Relaxed structures: SiC

The amount of N in SiC was varied, by putting it in place of one C atom (site 2 of 3) in cells of 48 and 12 atoms. In each cell the atoms and the lattice relaxed.

N substituting for C (site 2 of 3) in SiC (P63mc), 4.17% N, spin-polarized, relaxed in PBE (VASP):
{"group": "P3m1", "cell": {"a": 6.182, "c": 15.156}, "sites": [["C", "1a", 0, 0, 0.0416], ["C", "1b", "1/3", "2/3", 0.3757], ["C", "1b", "1/3", "2/3", 0.874], ["C", "1c", "2/3", "1/3", 0.2078], ["C", "1c", "2/3", "1/3", 0.5418], ["C", "3d", 0.1655, 0.331, 0.5423], ["C", "3d", 0.1669, 0.3337, 0.2081], ["C", "3d", 0.3319, 0.1659, 0.8731], ["C", "3d", 0.3334, 0.1667, 0.3746], ["C", "3d", 0.5001, 0.0001, 0.0409], ["C", "3d", 0.5007, 0.0013, 0.7084], ["N", "1a", 0, 0, 0.708], ["Si", "1a", 0, 0, 0.167], ["Si", "1a", 0, 0, 0.8333], ["Si", "1b", "1/3", "2/3", 0.5017], ["Si", "1b", "1/3", "2/3", 0.9994], ["Si", "1c", "2/3", "1/3", 0.333], ["Si", "1c", "2/3", "1/3", 0.6666], ["Si", "3d", 0, 0.5, 0.1665], ["Si", "3d", 0.1668, 0.3337, 0.3333], ["Si", "3d", 0.1709, 0.3417, 0.6656], ["Si", "3d", 0.3327, 0.1663, 0.9995], ["Si", "3d", 0.3334, 0.1667, 0.4998], ["Si", "3d", 0.5001, 0.0002, 0.8328]]}

N substituting for C (site 2 of 3) in SiC (P63mc), 16.7% N, relaxed in PBE (VASP):
12
Lattice="3.0942 0 0 -1.5471 2.6796 0 0 0 15.0002" pbc="T T T"
C 0 1.786 0.585
Si 0 1.786 2.494
C 1.547 0.893 3.113
Si 1.547 0.893 5.004
C 0 0 5.644
Si 0 0 7.535
C 1.547 0.893 8.174
Si 1.547 0.893 10.014
N 0 1.786 10.621
Si 0 1.786 12.484
C 0 0 13.043
Si 0 0 14.982
